Relaxed structures: CaSnO3

In CaSnO3, one Sn atom in 8 was replaced by P, Ti or Ru. All runs used one cell of 40 atoms, in which the atoms and the lattice relaxed.

P substituting for Sn in CaSnO3 (R-3), 1 in 8, relaxed in r2SCAN:
{"group": "R3", "cell": {"a": 10.924, "c": 15.275}, "sites": [["Ca", "3a", 0, 0, 0.1382], ["Ca", "3a", 0, 0, 0.8663], ["Ca", "9b", 0.164, 0.8272, 0.4669], ["Ca", "9b", 0.1665, 0.3416, 0.1968], ["O", "9b", 0.0061, 0.8733, 0.7368], ["O", "9b", 0.0079, 0.8118, 0.0749], ["O", "9b", 0.009, 0.3184, 0.0755], ["O", "9b", 0.0137, 0.1396, 0.6044], ["O", "9b", 0.0275, 0.6797, 0.5883], ["O", "9b", 0.1413, 0.4596, 0.5867], ["O", "9b", 0.1557, 0.014, 0.257], ["O", "9b", 0.1768, 0.1488, 0.4097], ["P", "3a", 0, 0, 0.6625], ["Sn", "3a", 0, 0, 0.3453], ["Sn", "9b", 0.0094, 0.5049, 0.3458], ["Sn", "9b", 0.1668, 0.833, 0.9864]]}

P substituting for Sn in CaSnO3 (R-3), 1 in 8, relaxed in PBEsol:
{"group": "R3", "cell": {"a": 10.925, "c": 15.214}, "sites": [["Ca", "3a", 0, 0, 0.1382], ["Ca", "3a", 0, 0, 0.8673], ["Ca", "9b", 0.1645, 0.8267, 0.4663], ["Ca", "9b", 0.1667, 0.3419, 0.1967], ["O", "9b", 0.0066, 0.8741, 0.7379], ["O", "9b", 0.0079, 0.8123, 0.0754], ["O", "9b", 0.01, 0.3192, 0.0762], ["O", "9b", 0.0126, 0.1394, 0.6045], ["O", "9b", 0.0276, 0.6806, 0.5873], ["O", "9b", 0.1418, 0.4598, 0.5859], ["O", "9b", 0.1553, 0.0133, 0.2562], ["O", "9b", 0.1772, 0.1499, 0.4103], ["P", "3a", 0, 0, 0.6633], ["Sn", "3a", 0, 0, 0.3457], ["Sn", "9b", 0.0093, 0.5043, 0.3459], ["Sn", "9b", 0.1665, 0.8326, 0.9859]]}

P substituting for Sn in CaSnO3 (R-3), 1 in 8, relaxed in HSE06:
{"group": "R3", "cell": {"a": 10.902, "c": 15.318}, "sites": [["Ca", "3a", 0, 0, 0.1382], ["Ca", "3a", 0, 0, 0.8664], ["Ca", "9b", 0.1646, 0.8266, 0.4662], ["Ca", "9b", 0.167, 0.342, 0.1968], ["O", "9b", 0.0072, 0.8109, 0.0743], ["O", "9b", 0.0073, 0.8743, 0.7366], ["O", "9b", 0.0089, 0.3182, 0.075], ["O", "9b", 0.0125, 0.1389, 0.6057], ["O", "9b", 0.0277, 0.68, 0.5887], ["O", "9b", 0.1409, 0.4595, 0.5871], ["O", "9b", 0.156, 0.0142, 0.2575], ["O", "9b", 0.1764, 0.149, 0.4091], ["P", "3a", 0, 0, 0.6636], ["Sn", "3a", 0, 0, 0.3449], ["Sn", "9b", 0.0096, 0.5046, 0.3452], ["Sn", "9b", 0.1666, 0.8328, 0.9867]]}

Ti substituting for Sn in CaSnO3 (R-3), 1 in 8, relaxed in r2SCAN:
{"group": "R3", "cell": {"a": 10.958, "c": 15.256}, "sites": [["Ca", "3a", 0, 0, 0.1382], ["Ca", "3a", 0, 0, 0.8597], ["Ca", "9b", 0.1657, 0.8296, 0.4702], ["Ca", "9b", 0.1674, 0.3382, 0.1966], ["O", "9b", 0.0086, 0.3167, 0.0759], ["O", "9b", 0.0102, 0.8147, 0.0766], ["O", "9b", 0.0172, 0.8651, 0.7412], ["O", "9b", 0.0267, 0.6757, 0.5906], ["O", "9b", 0.0295, 0.1669, 0.5922], ["O", "9b", 0.1479, 0.4691, 0.5904], ["O", "9b", 0.1568, 0.0157, 0.2576], ["O", "9b", 0.1766, 0.1488, 0.4096], ["Sn", "3a", 0, 0, 0.3457], ["Sn", "9b", 0.0002, 0.4992, 0.6545], ["Sn", "9b", 0.0028, 0.5027, 0.3463], ["Ti", "3a", 0, 0, 0.6514]]}

Ti substituting for Sn in CaSnO3 (R-3), 1 in 8, relaxed in PBEsol:
{"group": "R3", "cell": {"a": 10.957, "c": 15.181}, "sites": [["Ca", "3a", 0, 0, 0.1382], ["Ca", "3a", 0, 0, 0.8596], ["Ca", "9b", 0.1656, 0.8292, 0.47], ["Ca", "9b", 0.1675, 0.3388, 0.1969], ["O", "9b", 0.009, 0.3175, 0.0767], ["O", "9b", 0.0107, 0.8153, 0.0775], ["O", "9b", 0.0162, 0.8654, 0.7415], ["O", "9b", 0.0265, 0.6762, 0.5898], ["O", "9b", 0.0297, 0.1666, 0.5915], ["O", "9b", 0.1486, 0.4692, 0.5896], ["O", "9b", 0.1562, 0.0148, 0.2569], ["O", "9b", 0.1772, 0.1495, 0.4104], ["Sn", "3a", 0, 0, 0.3462], ["Sn", "9b", 0.0002, 0.4991, 0.6541], ["Sn", "9b", 0.003, 0.5029, 0.3468], ["Ti", "3a", 0, 0, 0.6508]]}

Ti substituting for Sn in CaSnO3 (R-3), 1 in 8, relaxed in r2SCAN0:
{"group": "R3", "cell": {"a": 10.879, "c": 15.197}, "sites": [["Ca", "3a", 0, 0, 0.1383], ["Ca", "3a", 0, 0, 0.8598], ["Ca", "9b", 0.1658, 0.83, 0.4704], ["Ca", "9b", 0.1675, 0.3379, 0.1964], ["O", "9b", 0.0084, 0.316, 0.0754], ["O", "9b", 0.0097, 0.8142, 0.0759], ["O", "9b", 0.0175, 0.865, 0.7407], ["O", "9b", 0.0271, 0.6755, 0.5911], ["O", "9b", 0.0293, 0.1669, 0.5928], ["O", "9b", 0.1473, 0.4689, 0.5909], ["O", "9b", 0.157, 0.0163, 0.2582], ["O", "9b", 0.1764, 0.1484, 0.4089], ["Sn", "3a", 0, 0, 0.3454], ["Sn", "9b", 0.0002, 0.4993, 0.6548], ["Sn", "9b", 0.0029, 0.5026, 0.346], ["Ti", "3a", 0, 0, 0.6521]]}

Ti substituting for Sn in CaSnO3 (R-3), 1 in 8, relaxed in HSE06:
{"group": "R3", "cell": {"a": 10.936, "c": 15.288}, "sites": [["Ca", "3a", 0, 0, 0.1381], ["Ca", "3a", 0, 0, 0.8598], ["Ca", "9b", 0.1659, 0.8298, 0.4701], ["Ca", "9b", 0.1675, 0.338, 0.1966], ["O", "9b", 0.0085, 0.3164, 0.0754], ["O", "9b", 0.0098, 0.8146, 0.076], ["O", "9b", 0.0172, 0.8651, 0.7408], ["O", "9b", 0.0269, 0.6757, 0.591], ["O", "9b", 0.0287, 0.1663, 0.593], ["O", "9b", 0.1475, 0.469, 0.5908], ["O", "9b", 0.157, 0.016, 0.2581], ["O", "9b", 0.1765, 0.1488, 0.409], ["Sn", "3a", 0, 0, 0.3454], ["Sn", "9b", 0.0003, 0.4993, 0.6548], ["Sn", "9b", 0.003, 0.5027, 0.346], ["Ti", "3a", 0, 0, 0.652]]}

Ru substituting for Sn in CaSnO3 (R-3), 1 in 8, spin-polarized, relaxed in r2SCAN:
{"group": "R3", "cell": {"a": 10.983, "c": 15.244}, "sites": [["Ca", "3a", 0, 0, 0.1379], ["Ca", "3a", 0, 0, 0.8588], ["Ca", "9b", 0.0019, 0.5009, 0.1372], ["Ca", "9b", 0.1686, 0.3377, 0.1972], ["O", "9b", 0.0088, 0.3147, 0.0764], ["O", "9b", 0.0099, 0.815, 0.076], ["O", "9b", 0.0133, 0.8589, 0.7406], ["O", "9b", 0.028, 0.675, 0.5892], ["O", "9b", 0.0282, 0.1705, 0.5936], ["O", "9b", 0.1479, 0.4705, 0.5893], ["O", "9b", 0.1565, 0.0156, 0.2577], ["O", "9b", 0.1768, 0.148, 0.4095], ["Ru", "3a", 0, 0, 0.6603], ["Sn", "3a", 0, 0, 0.3455], ["Sn", "9b", 0.0002, 0.4992, 0.6542], ["Sn", "9b", 0.0005, 0.5012, 0.3451]]}

Ru substituting for Sn in CaSnO3 (R-3), 1 in 8, spin-polarized, relaxed in PBEsol:
{"group": "R3", "cell": {"a": 10.982, "c": 15.167}, "sites": [["Ca", "3a", 0, 0, 0.1379], ["Ca", "3a", 0, 0, 0.8587], ["Ca", "9b", 0.0015, 0.5011, 0.1369], ["Ca", "9b", 0.1687, 0.3386, 0.1976], ["O", "9b", 0.0093, 0.3156, 0.0772], ["O", "9b", 0.0106, 0.8157, 0.0768], ["O", "9b", 0.0123, 0.8595, 0.7409], ["O", "9b", 0.0278, 0.6752, 0.5882], ["O", "9b", 0.0285, 0.1691, 0.5932], ["O", "9b", 0.1483, 0.4702, 0.5884], ["O", "9b", 0.1559, 0.0144, 0.257], ["O", "9b", 0.1773, 0.1487, 0.4103], ["Ru", "3a", 0, 0, 0.6604], ["Sn", "3a", 0, 0, 0.3461], ["Sn", "9b", 0.0001, 0.499, 0.6537], ["Sn", "9b", 0.0006, 0.5014, 0.3455]]}

Ru substituting for Sn in CaSnO3 (R-3), 1 in 8, spin-polarized, relaxed in r2SCAN0:
{"group": "R3", "cell": {"a": 10.901, "c": 15.188}, "sites": [["Ca", "3a", 0, 0, 0.138], ["Ca", "3a", 0, 0, 0.8591], ["Ca", "9b", 0.0022, 0.5009, 0.1375], ["Ca", "9b", 0.1685, 0.3373, 0.1969], ["O", "9b", 0.0085, 0.3141, 0.0758], ["O", "9b", 0.0094, 0.8142, 0.0754], ["O", "9b", 0.0135, 0.859, 0.7399], ["O", "9b", 0.028, 0.1705, 0.5941], ["O", "9b", 0.0283, 0.675, 0.5899], ["O", "9b", 0.1475, 0.4703, 0.59], ["O", "9b", 0.1569, 0.0163, 0.2582], ["O", "9b", 0.1765, 0.1476, 0.4088], ["Ru", "3a", 0, 0, 0.6605], ["Sn", "3a", 0, 0, 0.3452], ["Sn", "9b", 0.0003, 0.4993, 0.6545], ["Sn", "9b", 0.0009, 0.5013, 0.3448]]}

Ru substituting for Sn in CaSnO3 (R-3), 1 in 8, spin-polarized, relaxed in HSE06:
{"group": "R3", "cell": {"a": 10.957, "c": 15.282}, "sites": [["Ca", "3a", 0, 0, 0.1378], ["Ca", "3a", 0, 0, 0.8594], ["Ca", "9b", 0.0015, 0.5008, 0.1371], ["Ca", "9b", 0.1686, 0.3378, 0.1972], ["O", "9b", 0.0087, 0.3147, 0.0758], ["O", "9b", 0.0093, 0.8145, 0.0753], ["O", "9b", 0.0137, 0.8597, 0.7401], ["O", "9b", 0.0277, 0.1698, 0.5943], ["O", "9b", 0.028, 0.6751, 0.5897], ["O", "9b", 0.1476, 0.4703, 0.5898], ["O", "9b", 0.1568, 0.0159, 0.2581], ["O", "9b", 0.1766, 0.1481, 0.4089], ["Ru", "3a", 0, 0, 0.6608], ["Sn", "3a", 0, 0, 0.3452], ["Sn", "9b", 0.0002, 0.4994, 0.6545], ["Sn", "9b", 0.001, 0.5012, 0.3447]]}
